Relaxed structures: LiLa2RuO6

One point defect at a time was put into LiLa2RuO6: La-on-Ru antisite; O interstitial. The perfect cell has 40 atoms. Its lattice was held, and the atoms relaxed.

LiLa2RuO6 (P21/c), spin-polarized, not the ground state, relaxed in r2SCAN+rVV10:
{"group": "P2_1/c", "cell": {"a": 5.536, "b": 5.586, "c": 9.572, "beta": 125.3}, "sites": [["La", "4e", 0.2417, 0.042, 0.7489], ["Li", "2a", 0, 0, 0], ["O", "4e", 0.1795, 0.2024, 0.46], ["O", "4e", 0.2582, 0.7186, 0.4586], ["O", "4e", 0.3342, 0.0162, 0.2573], ["Ru", "2d", 0.5, 0, 0.5]]}

A neutral La-on-Ru antisite in LiLa2RuO6 (P21/c), 40-atom cell, spin-polarized, not the ground state, relaxed in r2SCAN:
{"group": "P-1", "cell": {"a": 7.927, "b": 7.927, "c": 9.587, "alpha": 113.78, "beta": 113.78, "gamma": 91.3}, "sites": [["La", "1h", 0.5, 0.5, 0.5], ["La", "2i", 0.1414, 0.5951, 0.2443], ["La", "2i", 0.1431, 0.0937, 0.2457], ["La", "2i", 0.3382, 0.3899, 0.7518], ["La", "2i", 0.3567, 0.9132, 0.7542], ["Li", "1f", 0.5, 0, 0.5], ["Li", "1g", 0, 0.5, 0.5], ["Li", "2i", 0.2537, 0.2566, 0.0017], ["O", "2i", 0.0103, 0.2301, 0.0427], ["O", "2i", 0.0368, 0.7485, 0.4657], ["O", "2i", 0.097, 0.0872, 0.7449], ["O", "2i", 0.1806, 0.491, 0.9493], ["O", "2i", 0.185, 0.6632, 0.7613], ["O", "2i", 0.1954, 0.4155, 0.4363], ["O", "2i", 0.2533, 0.0696, 0.5345], ["O", "2i", 0.3051, 0.0096, 0.0372], ["O", "2i", 0.3158, 0.8324, 0.234], ["O", "2i", 0.4014, 0.4486, 0.225], ["O", "2i", 0.4907, 0.8094, 0.5718], ["O", "2i", 0.4926, 0.266, 0.9533], ["Ru", "1b", 0, 0, 0.5], ["Ru", "2i", 0.2477, 0.7516, 0.9978]]}

A neutral La-on-Ru antisite in LiLa2RuO6 (P21/c), 40-atom cell, spin-polarized, not the ground state, relaxed in PBEsol:
{"group": "P-1", "cell": {"a": 7.878, "b": 7.878, "c": 9.505, "alpha": 113.69, "beta": 113.69, "gamma": 91.61}, "sites": [["La", "1h", 0.5, 0.5, 0.5], ["La", "2i", 0.145, 0.5885, 0.2447], ["La", "2i", 0.1461, 0.0939, 0.2475], ["La", "2i", 0.3339, 0.3917, 0.7506], ["La", "2i", 0.3571, 0.9132, 0.7531], ["Li", "1f", 0.5, 0, 0.5], ["Li", "1g", 0, 0.5, 0.5], ["Li", "2i", 0.2535, 0.254, 0.0005], ["O", "2i", 0.0114, 0.2286, 0.0443], ["O", "2i", 0.0392, 0.7491, 0.4642], ["O", "2i", 0.0988, 0.0859, 0.7452], ["O", "2i", 0.1762, 0.4896, 0.949], ["O", "2i", 0.1867, 0.6632, 0.7619], ["O", "2i", 0.1926, 0.4097, 0.4355], ["O", "2i", 0.2535, 0.0725, 0.5351], ["O", "2i", 0.3076, 0.0112, 0.0389], ["O", "2i", 0.3119, 0.8318, 0.2347], ["O", "2i", 0.4048, 0.4459, 0.223], ["O", "2i", 0.4862, 0.8096, 0.5699], ["O", "2i", 0.4939, 0.2674, 0.951], ["Ru", "1b", 0, 0, 0.5], ["Ru", "2i", 0.247, 0.7515, 0.9983]]}

A neutral La-on-Ru antisite in LiLa2RuO6 (P21/c), 40-atom cell, spin-polarized, not the ground state, relaxed in r2SCAN+rVV10:
{"group": "P-1", "cell": {"a": 7.864, "b": 7.864, "c": 9.572, "alpha": 114.0, "beta": 114.0, "gamma": 90.52}, "sites": [["La", "1h", 0.5, 0.5, 0.5], ["La", "2i", 0.1371, 0.5988, 0.2443], ["La", "2i", 0.1401, 0.0952, 0.2446], ["La", "2i", 0.343, 0.386, 0.7504], ["La", "2i", 0.3584, 0.9097, 0.756], ["Li", "1f", 0.5, 0, 0.5], ["Li", "1g", 0, 0.5, 0.5], ["Li", "2i", 0.2522, 0.2562, 0.0006], ["O", "2i", 0.0107, 0.2339, 0.0403], ["O", "2i", 0.0361, 0.7466, 0.4682], ["O", "2i", 0.0965, 0.0905, 0.7453], ["O", "2i", 0.1824, 0.6616, 0.7604], ["O", "2i", 0.187, 0.4885, 0.9499], ["O", "2i", 0.1953, 0.4174, 0.4368], ["O", "2i", 0.2544, 0.0643, 0.5327], ["O", "2i", 0.3001, 0.0096, 0.0357], ["O", "2i", 0.3223, 0.8298, 0.2352], ["O", "2i", 0.3999, 0.445, 0.2249], ["O", "2i", 0.4893, 0.2633, 0.9556], ["O", "2i", 0.4967, 0.8114, 0.5743], ["Ru", "1b", 0, 0, 0.5], ["Ru", "2i", 0.2491, 0.7501, 0.998]]}

A neutral O interstitial in LiLa2RuO6 (P21/c), 40-atom cell, spin-polarized, not the ground state, relaxed in r2SCAN:
41
Lattice="-5.5415 -5.6686 0.0029 5.5415 -5.6686 -0.0029 5.5344 0 7.8288" pbc="T T T"
Li 0.015 -11.252 0.017
O 1.268 -7.339 0.235
O 1.228 -1.668 0.208
O -3.852 -4.39 0.309
O 1.719 -4.379 0.286
La 0.058 -8.603 1.888
O 3.264 -8.403 1.866
La 2.739 -5.969 1.91
La -2.657 -5.735 1.858
La 0.121 -3.17 1.882
O 3.214 -2.593 1.858
O -0.281 -5.65 1.969
O 4.966 -5.237 2.003
O 1.028 -1.19 3
O 1.539 -10.06 3.53
O 1.676 -4.72 3.607
O 1.09 -7.311 3.653
O 1.196 -2.319 3.827
Li 2.788 -8.479 3.87
Ru 0.04 -5.687 3.907
Ru 5.497 -5.444 3.859
Li 2.98 -2.82 3.888
O 4.048 -6.718 4.173
O -1.074 -4.102 4.152
O 3.972 -1.096 4.197
O 4.424 -3.978 4.377
O 6.093 -5.782 5.685
O 0.397 -5.721 5.81
La 2.795 -5.396 5.831
La 8.441 -5.352 5.833
O 2.427 -8.562 5.894
La 5.467 -8.196 5.872
O 2.362 -2.985 5.948
La 5.574 -2.513 5.911
O 4.344 -9.581 7.49
O 3.91 -6.853 7.467
O 9.446 -6.901 7.465
O 4.364 -3.985 7.518
Li 5.62 -5.644 7.731
Ru 2.798 -8.44 7.809
Ru 2.81 -2.825 7.784

A neutral O interstitial in LiLa2RuO6 (P21/c), 40-atom cell, spin-polarized, not the ground state, relaxed in PBEsol:
41
Lattice="-5.4921 -5.6482 0.0039 5.4921 -5.6482 -0.0039 5.4836 0 7.7641" pbc="T T T"
Li 0.013 -11.217 0.023
O 1.239 -7.323 0.24
O 1.194 -1.672 0.209
O -3.813 -4.386 0.313
O 1.72 -4.377 0.292
La -2.63 -5.731 1.844
La 0.06 -8.594 1.878
O 3.249 -8.376 1.857
La 2.705 -5.976 1.897
O -0.275 -5.631 1.942
La 0.129 -3.185 1.86
O 3.191 -2.566 1.852
O 4.907 -5.219 1.978
O 1.003 -1.196 2.97
O 1.54 -10.029 3.485
O 1.082 -7.29 3.619
O 1.674 -4.698 3.572
Li 2.771 -8.449 3.84
Ru 5.449 -5.428 3.827
O 1.171 -2.322 3.794
Ru 0.039 -5.664 3.875
Li 2.952 -2.813 3.855
O 4.429 -9.726 4.121
O 3.996 -6.692 4.151
O 3.923 -1.085 4.166
O 4.389 -3.953 4.351
O 6.053 -5.767 5.644
O 2.398 -8.537 5.837
La 5.408 -8.142 5.827
O 0.396 -5.699 5.773
La 2.772 -5.351 5.781
La 8.377 -5.308 5.785
O 2.324 -2.975 5.889
La 5.517 -2.48 5.858
O 4.323 -9.533 7.43
O 9.35 -6.865 7.395
O 3.862 -6.811 7.399
O 4.339 -3.966 7.444
Ru 2.77 -8.406 7.745
Li 5.573 -5.623 7.662
Ru 2.784 -2.817 7.721

A neutral O interstitial in LiLa2RuO6 (P21/c), 40-atom cell, spin-polarized, not the ground state, relaxed in r2SCAN+rVV10:
41
Lattice="-5.5356 -5.5857 0.0003 5.5356 -5.5857 -0.0003 5.5321 0 7.8111" pbc="T T T"
Li 0.015 -11.094 0.019
O 1.277 -7.199 0.22
O 1.242 -1.601 0.206
O -3.879 -4.317 0.291
O 1.672 -4.305 0.261
La 0.055 -8.445 1.885
O 3.237 -8.291 1.863
La 2.743 -5.838 1.893
La -2.641 -5.615 1.851
La 0.099 -3.081 1.869
O 3.194 -2.591 1.867
O -0.26 -5.58 1.961
O 4.982 -5.172 1.992
O 1.076 -1.163 3.006
O 1.534 -9.89 3.538
O 1.684 -4.644 3.614
O 1.105 -7.209 3.665
Ru 5.496 -5.369 3.85
O 1.193 -2.301 3.825
Li 2.8 -8.34 3.863
Ru 0.044 -5.6 3.898
Li 2.968 -2.797 3.878
O 4.442 -9.619 4.117
O 4.058 -6.653 4.146
O 3.978 -1.1 4.178
O 4.401 -3.927 4.364
O 6.071 -5.69 5.682
O 0.384 -5.608 5.8
La 2.793 -5.359 5.818
La 8.421 -5.304 5.815
O 2.446 -8.404 5.877
La 5.469 -8.119 5.867
O 2.379 -2.923 5.922
La 5.579 -2.506 5.898
O 4.315 -9.481 7.483
O 3.943 -6.762 7.478
O 9.47 -6.802 7.461
O 4.346 -3.956 7.51
Li 5.616 -5.561 7.71
Ru 2.796 -8.316 7.796
Ru 2.806 -2.78 7.758
